Relaxed structures: In2GaAlS6

The Ga and In atoms of In2GaAlS6 were arranged in different patterns on the sites that they share. All patterns used one cell of 20 atoms with 6 of these sites, and the atoms and the lattice relaxed.

In2GaAlS6 (R3), R3 order with 25% unlike pairs, relaxed in PBEsol (VASP):
{"group": "R3", "cell": {"a": 6.306, "c": 17.116}, "sites": [["Al", "3a", 0, 0, 0.1546], ["Ga", "3a", 0, 0, 0.8472], ["In", "3a", 0, 0, 0.3619], ["In", "3a", 0, 0, 0.64], ["S", "9b", 0.0187, 0.3775, 0.4199], ["S", "9b", 0.046, 0.6856, 0.9122]]}

In2GaAlS6 (R3), R3 order with 88% unlike pairs, relaxed in PBEsol (VASP):
{"group": "R3", "cell": {"a": 6.334, "c": 33.923}, "sites": [["Al", "3a", 0, 0, 0.0749], ["Al", "3a", 0, 0, 0.5756], ["Ga", "3a", 0, 0, 0.1788], ["Ga", "3a", 0, 0, 0.3216], ["In", "3a", 0, 0, 0.4274], ["In", "3a", 0, 0, 0.6806], ["In", "3a", 0, 0, 0.8233], ["In", "3a", 0, 0, 0.9273], ["S", "9b", 0.0184, 0.6767, 0.5416], ["S", "9b", 0.0466, 0.6974, 0.0403], ["S", "9b", 0.0478, 0.3616, 0.2905], ["S", "9b", 0.0537, 0.383, 0.7911]]}

In2GaAlS6 (R3), R3 order with 62% unlike pairs, relaxed in PBEsol (VASP):
{"group": "R3", "cell": {"a": 6.324, "c": 34.053}, "sites": [["Al", "3a", 0, 0, 0.0785], ["Al", "3a", 0, 0, 0.5745], ["Ga", "3a", 0, 0, 0.4259], ["Ga", "3a", 0, 0, 0.8204], ["In", "3a", 0, 0, 0.1796], ["In", "3a", 0, 0, 0.3223], ["In", "3a", 0, 0, 0.6823], ["In", "3a", 0, 0, 0.9254], ["S", "9b", 0.0285, 0.3588, 0.79], ["S", "9b", 0.0455, 0.6973, 0.5393], ["S", "9b", 0.0458, 0.6948, 0.0446], ["S", "9b", 0.0484, 0.3786, 0.2898]]}

In2GaAlS6 (R3), R3 order with 50% unlike pairs, relaxed in PBEsol (VASP):
{"group": "R3", "cell": {"a": 6.325, "c": 34.079}, "sites": [["Al", "3a", 0, 0, 0.4233], ["Al", "3a", 0, 0, 0.9246], ["Ga", "3a", 0, 0, 0.3198], ["Ga", "3a", 0, 0, 0.5763], ["In", "3a", 0, 0, 0.0728], ["In", "3a", 0, 0, 0.1806], ["In", "3a", 0, 0, 0.6771], ["In", "3a", 0, 0, 0.8204], ["S", "9b", 0.0057, 0.6899, 0.6239], ["S", "9b", 0.0107, 0.6393, 0.7916], ["S", "9b", 0.0467, 0.3618, 0.5452], ["S", "9b", 0.0521, 0.3842, 0.041]]}
